Relaxed structures: MgHg6Se5Te2

Biaxial strain was applied to MgHg6Se5Te2 in the (0001) plane. Positive strain is tensile. Indices refer to the conventional cell of the ordered crystal (R3m). The atoms and the rest of the lattice relaxed, so that the only stress is the imposed one.

MgHg6Se5Te2 (R3m), relaxed in HSE06 (our DFT code):
{"group": "R3m", "cell": {"a": 4.439, "c": 75.749}, "sites": [["Hg", "3a", 0, 0, 0.0013], ["Hg", "3a", 0, 0, 0.1408], ["Hg", "3a", 0, 0, 0.4276], ["Hg", "3a", 0, 0, 0.5725], ["Hg", "3a", 0, 0, 0.7144], ["Hg", "3a", 0, 0, 0.8542], ["Mg", "3a", 0, 0, 0.2895], ["Se", "3a", 0, 0, 0.0366], ["Se", "3a", 0, 0, 0.176], ["Se", "3a", 0, 0, 0.3235], ["Se", "3a", 0, 0, 0.4629], ["Se", "3a", 0, 0, 0.7497], ["Te", "3a", 0, 0, 0.6096], ["Te", "3a", 0, 0, 0.8914]]}

MgHg6Se5Te2 (R3m), -0.8% biaxial strain in the (0001) plane, relaxed in r2SCAN (our DFT code):
{"group": "R3m", "cell": {"a": 4.407, "c": 76.387}, "sites": [["Hg", "3a", 0, 0, 0.146], ["Hg", "3a", 0, 0, 0.2855], ["Hg", "3a", 0, 0, 0.427], ["Hg", "3a", 0, 0, 0.5724], ["Hg", "3a", 0, 0, 0.8594], ["Hg", "3a", 0, 0, 0.9983], ["Mg", "3a", 0, 0, 0.7101], ["Se", "3a", 0, 0, 0.2504], ["Se", "3a", 0, 0, 0.5374], ["Se", "3a", 0, 0, 0.6766], ["Se", "3a", 0, 0, 0.8243], ["Se", "3a", 0, 0, 0.9635], ["Te", "3a", 0, 0, 0.1089], ["Te", "3a", 0, 0, 0.3903]]}

MgHg6Se5Te2 (R3m), -0.8% biaxial strain in the (0001) plane, relaxed in PBEsol (our DFT code):
{"group": "R3m", "cell": {"a": 4.37, "c": 75.856}, "sites": [["Hg", "3a", 0, 0, 0.1461], ["Hg", "3a", 0, 0, 0.2854], ["Hg", "3a", 0, 0, 0.4272], ["Hg", "3a", 0, 0, 0.5724], ["Hg", "3a", 0, 0, 0.8594], ["Hg", "3a", 0, 0, 0.9982], ["Mg", "3a", 0, 0, 0.7101], ["Se", "3a", 0, 0, 0.2504], ["Se", "3a", 0, 0, 0.5373], ["Se", "3a", 0, 0, 0.6762], ["Se", "3a", 0, 0, 0.8243], ["Se", "3a", 0, 0, 0.9633], ["Te", "3a", 0, 0, 0.109], ["Te", "3a", 0, 0, 0.3906]]}

MgHg6Se5Te2 (R3m), -0.8% biaxial strain in the (0001) plane, relaxed in HSE06 (our DFT code):
{"group": "R3m", "cell": {"a": 4.404, "c": 76.266}, "sites": [["Hg", "3a", 0, 0, 0.0015], ["Hg", "3a", 0, 0, 0.1409], ["Hg", "3a", 0, 0, 0.4277], ["Hg", "3a", 0, 0, 0.5727], ["Hg", "3a", 0, 0, 0.7146], ["Hg", "3a", 0, 0, 0.8543], ["Mg", "3a", 0, 0, 0.2896], ["Se", "3a", 0, 0, 0.0365], ["Se", "3a", 0, 0, 0.1759], ["Se", "3a", 0, 0, 0.3234], ["Se", "3a", 0, 0, 0.4627], ["Se", "3a", 0, 0, 0.7496], ["Te", "3a", 0, 0, 0.6095], ["Te", "3a", 0, 0, 0.8912]]}

MgHg6Se5Te2 (R3m), -1.6% biaxial strain in the (0001) plane, relaxed in r2SCAN (our DFT code):
{"group": "R3m", "cell": {"a": 4.371, "c": 76.936}, "sites": [["Hg", "3a", 0, 0, 0.0018], ["Hg", "3a", 0, 0, 0.1408], ["Hg", "3a", 0, 0, 0.4278], ["Hg", "3a", 0, 0, 0.5732], ["Hg", "3a", 0, 0, 0.7147], ["Hg", "3a", 0, 0, 0.8542], ["Mg", "3a", 0, 0, 0.2899], ["Se", "3a", 0, 0, 0.0364], ["Se", "3a", 0, 0, 0.1756], ["Se", "3a", 0, 0, 0.3232], ["Se", "3a", 0, 0, 0.4625], ["Se", "3a", 0, 0, 0.7494], ["Te", "3a", 0, 0, 0.6095], ["Te", "3a", 0, 0, 0.891]]}

MgHg6Se5Te2 (R3m), -1.6% biaxial strain in the (0001) plane, relaxed in PBEsol (our DFT code):
{"group": "R3m", "cell": {"a": 4.335, "c": 76.403}, "sites": [["Hg", "3a", 0, 0, 0.1459], ["Hg", "3a", 0, 0, 0.2852], ["Hg", "3a", 0, 0, 0.4271], ["Hg", "3a", 0, 0, 0.5722], ["Hg", "3a", 0, 0, 0.8592], ["Hg", "3a", 0, 0, 0.9981], ["Mg", "3a", 0, 0, 0.71], ["Se", "3a", 0, 0, 0.2505], ["Se", "3a", 0, 0, 0.5375], ["Se", "3a", 0, 0, 0.6764], ["Se", "3a", 0, 0, 0.8244], ["Se", "3a", 0, 0, 0.9635], ["Te", "3a", 0, 0, 0.1092], ["Te", "3a", 0, 0, 0.3908]]}

MgHg6Se5Te2 (R3m), -1.6% biaxial strain in the (0001) plane, relaxed in HSE06 (our DFT code):
{"group": "R3m", "cell": {"a": 4.368, "c": 76.799}, "sites": [["Hg", "3a", 0, 0, 0.1457], ["Hg", "3a", 0, 0, 0.2853], ["Hg", "3a", 0, 0, 0.4271], ["Hg", "3a", 0, 0, 0.5721], ["Hg", "3a", 0, 0, 0.859], ["Hg", "3a", 0, 0, 0.9983], ["Mg", "3a", 0, 0, 0.7102], ["Se", "3a", 0, 0, 0.2506], ["Se", "3a", 0, 0, 0.5374], ["Se", "3a", 0, 0, 0.6767], ["Se", "3a", 0, 0, 0.8243], ["Se", "3a", 0, 0, 0.9637], ["Te", "3a", 0, 0, 0.109], ["Te", "3a", 0, 0, 0.3907]]}

MgHg6Se5Te2 (R3m), -2.4% biaxial strain in the (0001) plane, relaxed in r2SCAN (our DFT code):
{"group": "R3m", "cell": {"a": 4.336, "c": 77.494}, "sites": [["Hg", "3a", 0, 0, 0.002], ["Hg", "3a", 0, 0, 0.141], ["Hg", "3a", 0, 0, 0.428], ["Hg", "3a", 0, 0, 0.5733], ["Hg", "3a", 0, 0, 0.7149], ["Hg", "3a", 0, 0, 0.8544], ["Mg", "3a", 0, 0, 0.29], ["Se", "3a", 0, 0, 0.0362], ["Se", "3a", 0, 0, 0.1755], ["Se", "3a", 0, 0, 0.323], ["Se", "3a", 0, 0, 0.4623], ["Se", "3a", 0, 0, 0.7492], ["Te", "3a", 0, 0, 0.6093], ["Te", "3a", 0, 0, 0.8908]]}

MgHg6Se5Te2 (R3m), -2.4% biaxial strain in the (0001) plane, relaxed in PBEsol (our DFT code):
{"group": "R3m", "cell": {"a": 4.3, "c": 76.961}, "sites": [["Hg", "3a", 0, 0, 0.0021], ["Hg", "3a", 0, 0, 0.141], ["Hg", "3a", 0, 0, 0.428], ["Hg", "3a", 0, 0, 0.5731], ["Hg", "3a", 0, 0, 0.715], ["Hg", "3a", 0, 0, 0.8543], ["Mg", "3a", 0, 0, 0.2901], ["Se", "3a", 0, 0, 0.0363], ["Se", "3a", 0, 0, 0.1754], ["Se", "3a", 0, 0, 0.3234], ["Se", "3a", 0, 0, 0.4624], ["Se", "3a", 0, 0, 0.7493], ["Te", "3a", 0, 0, 0.6089], ["Te", "3a", 0, 0, 0.8906]]}

MgHg6Se5Te2 (R3m), -2.4% biaxial strain in the (0001) plane, relaxed in HSE06 (our DFT code):
{"group": "R3m", "cell": {"a": 4.333, "c": 77.322}, "sites": [["Hg", "3a", 0, 0, 0.0019], ["Hg", "3a", 0, 0, 0.1411], ["Hg", "3a", 0, 0, 0.428], ["Hg", "3a", 0, 0, 0.5731], ["Hg", "3a", 0, 0, 0.7149], ["Hg", "3a", 0, 0, 0.8545], ["Mg", "3a", 0, 0, 0.2899], ["Se", "3a", 0, 0, 0.0362], ["Se", "3a", 0, 0, 0.1756], ["Se", "3a", 0, 0, 0.3231], ["Se", "3a", 0, 0, 0.4624], ["Se", "3a", 0, 0, 0.7493], ["Te", "3a", 0, 0, 0.6091], ["Te", "3a", 0, 0, 0.8909]]}

MgHg6Se5Te2 (R3m), -2.4% biaxial strain in the (0001) plane, relaxed in vdW-DF-cx (SIESTA):
{"group": "R3m", "cell": {"a": 4.362, "c": 78.227}, "sites": [["Hg", "3a", 0, 0, 0.0021], ["Hg", "3a", 0, 0, 0.141], ["Hg", "3a", 0, 0, 0.428], ["Hg", "3a", 0, 0, 0.5733], ["Hg", "3a", 0, 0, 0.715], ["Hg", "3a", 0, 0, 0.8542], ["Mg", "3a", 0, 0, 0.2901], ["Se", "3a", 0, 0, 0.0363], ["Se", "3a", 0, 0, 0.1754], ["Se", "3a", 0, 0, 0.3232], ["Se", "3a", 0, 0, 0.4623], ["Se", "3a", 0, 0, 0.7493], ["Te", "3a", 0, 0, 0.6092], ["Te", "3a", 0, 0, 0.8906]]}

MgHg6Se5Te2 (R3m), -2.4% biaxial strain in the (0001) plane, other dimensions held, relaxed in r2SCAN (our DFT code):
{"group": "R3m", "cell": {"a": 4.336, "c": 75.853}, "sites": [["Hg", "3a", 0, 0, 0.0017], ["Hg", "3a", 0, 0, 0.1407], ["Hg", "3a", 0, 0, 0.4277], ["Hg", "3a", 0, 0, 0.5732], ["Hg", "3a", 0, 0, 0.7146], ["Hg", "3a", 0, 0, 0.8541], ["Mg", "3a", 0, 0, 0.29], ["Se", "3a", 0, 0, 0.0364], ["Se", "3a", 0, 0, 0.1756], ["Se", "3a", 0, 0, 0.3233], ["Se", "3a", 0, 0, 0.4625], ["Se", "3a", 0, 0, 0.7495], ["Te", "3a", 0, 0, 0.6096], ["Te", "3a", 0, 0, 0.8909]]}

MgHg6Se5Te2 (R3m), -2.4% biaxial strain in the (0001) plane, other dimensions held, relaxed in PBEsol (our DFT code):
{"group": "R3m", "cell": {"a": 4.3, "c": 75.321}, "sites": [["Hg", "3a", 0, 0, 0.0018], ["Hg", "3a", 0, 0, 0.1407], ["Hg", "3a", 0, 0, 0.4277], ["Hg", "3a", 0, 0, 0.573], ["Hg", "3a", 0, 0, 0.7147], ["Hg", "3a", 0, 0, 0.854], ["Mg", "3a", 0, 0, 0.2901], ["Se", "3a", 0, 0, 0.0366], ["Se", "3a", 0, 0, 0.1756], ["Se", "3a", 0, 0, 0.3236], ["Se", "3a", 0, 0, 0.4625], ["Se", "3a", 0, 0, 0.7495], ["Te", "3a", 0, 0, 0.6093], ["Te", "3a", 0, 0, 0.8908]]}

MgHg6Se5Te2 (R3m), -2.4% biaxial strain in the (0001) plane, other dimensions held, relaxed in HSE06 (our DFT code):
{"group": "R3m", "cell": {"a": 4.333, "c": 75.751}, "sites": [["Hg", "3a", 0, 0, 0.0016], ["Hg", "3a", 0, 0, 0.1409], ["Hg", "3a", 0, 0, 0.4278], ["Hg", "3a", 0, 0, 0.5729], ["Hg", "3a", 0, 0, 0.7146], ["Hg", "3a", 0, 0, 0.8543], ["Mg", "3a", 0, 0, 0.2897], ["Se", "3a", 0, 0, 0.0364], ["Se", "3a", 0, 0, 0.1758], ["Se", "3a", 0, 0, 0.3233], ["Se", "3a", 0, 0, 0.4626], ["Se", "3a", 0, 0, 0.7495], ["Te", "3a", 0, 0, 0.6094], ["Te", "3a", 0, 0, 0.8911]]}
